Computed properties of Ag2Pd2Al3 (Imm2)

Ag2Pd2Al3 was modelled from Ag4Al3 (Immm) by replacing 50% of the Ag by Pd in an ordered pattern.

How was it computed?
Our DFT code relaxed the cell in r2SCAN, with our DFT code's soft PAW datasets, plane waves to 500 eV, Gaussian smearing of 0.1 eV. A copy was also relaxed with PBEsol (our DFT code), the machine-learned potential PET-OMAD-S and r2SCAN+D3(BJ) (our DFT code).

Computing times, on virtual CPUs of a shared AMD EPYC server
Method | k-points | One run
r2SCAN (our DFT code) | 13×13×13 | 4.6 min on 1 CPU
PBEsol (our DFT code) | 13×13×13 | 2.5 min on 1 CPU
MGGAC (VASP) | 13×13×13 | not given
r2SCAN+D3(BJ) (our DFT code) | 13×13×13 | 3.5 min on 1 CPU
HISS (our DFT code) | 11×11×11 | 93 s on 16 CPUs
HSE06 (our DFT code) | 11×11×11 | 96 s on 16 CPUs
PET-OMAD-S | n/a | under 1 s on 1 CPU
One run is the wall time to compute the 7-atom cell from scratch, at fixed geometry with those k-points, plus any analysis of its bands, orbitals and charges, which differs between methods.

The density of states is a broadened average over interpolated bands, and can be 20% or more from the value at the Fermi level itself.

What does the calculation predict?
Property | r2SCAN | PBEsol | PET-OMAD-S | r2SCAN+D3(BJ)
Formation energy (eV/atom) | −0.422 | −0.451 | −0.450 | −0.424
Volume per atom (Å³) | 15.45 | 15.24 | 15.19 | 15.14
Bulk modulus (GPa) | n/a | 131 | 124 | n/a
Density of states within 0.4 eV of E_F (states/eV per atom) | 0.30 | 0.31 | n/a | 0.29

It has no band gap in r2SCAN. The force field EAM has no result, as it relaxes the crystal to another structure.

What is known of its stability?
At 0 K, r2SCAN finds no imaginary vibration at the zone centre. The hybrid HISS in our DFT code and the hybrid HSE06 in our DFT code relax the crystal into a higher symmetry, or very nearly so.

Where are the atoms?
The crystal is orthorhombic (Imm2). Its primitive cell in POSCAR format:
Ag2Pd2Al3
1.0
0 -3.1239 0
-3.4435 0 0
1.7217 1.5619 -10.0532
Al Pd Ag
3 2 2
Direct
0.0073 0.0073 0.0146
0.7114 0.7114 0.4229
0.2922 0.2922 0.5845
0.8425 0.8425 0.6849
0.5676 0.5676 0.1353
0.1498 0.1498 0.2996
0.4291 0.4291 0.8582